Crystal record: HfWPtS6 (P3m1)

HfWPtS6 was derived from HfTiPtS6 (P3m1; itself made from HfS2 by substitution) by replacing Ti by Nb, then replacing Nb by W.

How was it computed?
The geometry is from r2SCAN+rVV10 (our DFT code, 500 eV cutoff) under symmetry constraints. Values from rVV10 (our DFT code) follow a separate relaxation.

Computing times, on virtual CPUs of a shared AMD EPYC server
Method | k-points | One run
r2SCAN+rVV10 (our DFT code) | 11×11×2 | 65 s on 1 CPU
rVV10 (our DFT code) | 11×11×2 | 44 s on 1 CPU
r2SCAN (our DFT code) | 11×11×2 | 52 s on 1 CPU
OFR2 (VASP) | 11×11×2 | not given
HSE06 (our DFT code) | 10×10×2 | 84 s on 6 CPUs
One run is the wall time to compute the 9-atom cell from scratch, at fixed geometry with those k-points, plus any analysis of its bands, orbitals and charges, which differs between methods.

A machine-learned potential finds that this structure, once disturbed, distorts and gains at least 50 meV per atom. The formation energy's elemental references include the S8 molecule. The density of states is a broadened average over interpolated bands, and can be 20% or more from the value at the Fermi level itself.

Where are the atoms?
The crystal is trigonal (P3m1). Its primitive cell in POSCAR format:
HfWPtS6
1.0
3.4793 0 0
-1.7396 3.0132 0
0 0 17.0041
S W Hf Pt
6 1 1 1
Direct
0.6667 0.3333 0.2544
0.3333 0.6667 0.09
0.6667 0.3333 0.5759
0.3333 0.6667 0.4035
0.6667 0.3333 0.9235
0.3333 0.6667 0.7528
0 0 0.0068
0 0 0.6643
0 0 0.3288

What does the calculation predict?
Property | r2SCAN+rVV10 | rVV10
Formation energy (eV/atom) | −0.968 | −0.877
Volume per atom (Å³) | 19.81 | 20.32
Bulk modulus (GPa) | n/a | 47
Density of states at E_F (states/eV per atom) | 0.17 | 0.21
Shear modulus (GPa) | n/a | 30
Highest phonon at Γ (cm⁻¹) | 360 | 337

It has no band gap in r2SCAN+rVV10, and the states at the Fermi level are mainly W d. It has none in HSE06 either.

What is known of its stability?
At 0 K, r2SCAN+rVV10 finds no imaginary vibration at the zone centre.